Relaxed structures: MgTi2Ir2Co2Al

In MgTi2Ir2Co2Al, one Al atom in 4 was replaced by Zn or Cd. All runs used one cell of 32 atoms, in which the atoms and the lattice relaxed.

Zn substituting for Al in MgTi2Ir2Co2Al (P-4m2), 1 in 4, spin-polarized, relaxed in r2SCAN:
{"group": "I-4m2", "cell": {"a": 8.522, "c": 12.045}, "sites": [["Al", "2c", 0, 0.5, 0.25], ["Al", "4e", 0, 0, 0.25], ["Co", "8i", 0, 0.2485, 0.873], ["Co", "8i", 0, 0.2514, 0.3719], ["Ir", "8i", 0, 0.247, 0.6269], ["Ir", "8i", 0, 0.2503, 0.1283], ["Mg", "8g", 0.2499, 0.2499, 0], ["Ti", "2a", 0, 0, 0], ["Ti", "2b", 0, 0, 0.5], ["Ti", "4f", 0, 0.5, 0.5015], ["Ti", "8h", 0.2487, 0.2513, 0.75], ["Zn", "2d", 0, 0.5, 0.75]]}

Zn substituting for Al in MgTi2Ir2Co2Al (P-4m2), 1 in 4, spin-polarized, relaxed in PBEsol:
{"group": "I-4m2", "cell": {"a": 8.448, "c": 11.961}, "sites": [["Al", "2d", 0, 0.5, 0.75], ["Al", "4e", 0, 0, 0.2501], ["Co", "8i", 0, 0.2482, 0.3729], ["Co", "8i", 0, 0.2513, 0.8717], ["Ir", "8i", 0, 0.2474, 0.1268], ["Ir", "8i", 0, 0.2505, 0.6281], ["Mg", "8g", 0.2499, 0.2499, 0.5], ["Ti", "2a", 0, 0, 0], ["Ti", "2b", 0, 0, 0.5], ["Ti", "4f", 0, 0.5, 0.0016], ["Ti", "8h", 0.2485, 0.2515, 0.25], ["Zn", "2c", 0, 0.5, 0.25]]}

Cd substituting for Al in MgTi2Ir2Co2Al (P-4m2), 1 in 4, spin-polarized, relaxed in r2SCAN:
{"group": "I-4m2", "cell": {"a": 8.571, "c": 12.087}, "sites": [["Al", "2c", 0, 0.5, 0.25], ["Al", "4e", 0, 0, 0.2504], ["Cd", "2d", 0, 0.5, 0.75], ["Co", "8i", 0, 0.2424, 0.6248], ["Co", "8i", 0, 0.2525, 0.1284], ["Ir", "8i", 0, 0.2408, 0.8755], ["Ir", "8i", 0, 0.251, 0.3716], ["Mg", "8g", 0.2497, 0.2497, 0.5], ["Ti", "2a", 0, 0, 0], ["Ti", "2b", 0, 0, 0.5], ["Ti", "4f", 0, 0.5, 0.5], ["Ti", "8h", 0.2498, 0.2502, 0.25]]}

Cd substituting for Al in MgTi2Ir2Co2Al (P-4m2), 1 in 4, spin-polarized, relaxed in PBEsol:
{"group": "I-4m2", "cell": {"a": 8.497, "c": 11.986}, "sites": [["Al", "2c", 0, 0.5, 0.25], ["Al", "4e", 0, 0, 0.2506], ["Cd", "2d", 0, 0.5, 0.75], ["Co", "8i", 0, 0.2418, 0.6248], ["Co", "8i", 0, 0.2525, 0.1285], ["Ir", "8i", 0, 0.2411, 0.8757], ["Ir", "8i", 0, 0.2512, 0.3718], ["Mg", "8g", 0.2496, 0.2496, 0.5], ["Ti", "2a", 0, 0, 0], ["Ti", "2b", 0, 0, 0.5], ["Ti", "4f", 0, 0.5, 0.5004], ["Ti", "8h", 0.2498, 0.2501, 0.75]]}
